Computed properties of EuPtAs2 (Cmcm)

EuPtAs2 was derived from BaPtAs2 (Cmcm) by replacing Ba by Eu.

Method
The geometry is from PBEsol (VASP, 520 eV cutoff) under symmetry constraints. Single-point runs followed with r2SCAN (VASP). Values from the machine-learned potential PET-OMat-S follow a separate relaxation.

Computing times, on virtual CPUs of a shared AMD EPYC server
Method | k-points | One run
PBEsol (VASP) | 8×8×8 | 16 min on 16 CPUs
r2SCAN (VASP) | 8×8×8 | 21 min on 16 CPUs
PET-OMat-S | n/a | under 1 s on 1 CPU
One run is the wall time to compute the 8-atom cell from scratch, at fixed geometry with those k-points, plus any analysis of its bands, orbitals and charges, which differs between methods.

PBEsol: Without U the 4f levels lie too near the Fermi level. r2SCAN: Without U the 4f levels lie too near the Fermi level. The density of states is a broadened average over interpolated bands, and can be 20% or more from the value at the Fermi level itself. The spins were started parallel, and another order may lie lower.

Structure
data_EuPtAs2
_symmetry_space_group_name_H-M 'Cmcm'
_symmetry_Int_Tables_number 63
_cell_length_a 4.34
_cell_length_b 16.382
_cell_length_c 4.664
_cell_angle_alpha 90
_cell_angle_beta 90
_cell_angle_gamma 90
loop_
_atom_site_label
_atom_site_fract_x
_atom_site_fract_y
_atom_site_fract_z
As1 0 0.4683 0.25
As2 0 0.7441 0.25
Eu1 0 0.107 0.25
Pt1 0 0.319 0.25

Properties
Property | PBEsol | PET-OMat-S | r2SCAN
Formation energy (eV/atom) | −0.899 | −0.859 | n/a
Spin moment per atom (μB) | 1.70 | n/a | 1.71
Volume per atom (Å³) | 20.72 | 21.76 | n/a
Bulk modulus (GPa) | n/a | 82 | n/a
Density of states at E_F (states/eV per atom) | 0.94 | n/a | 0.62

It has no band gap in PBEsol, and the states at the Fermi level are mainly Eu f.

Stability
At 0 K, PET-OMat-S finds no imaginary vibration in a supercell of 64 atoms.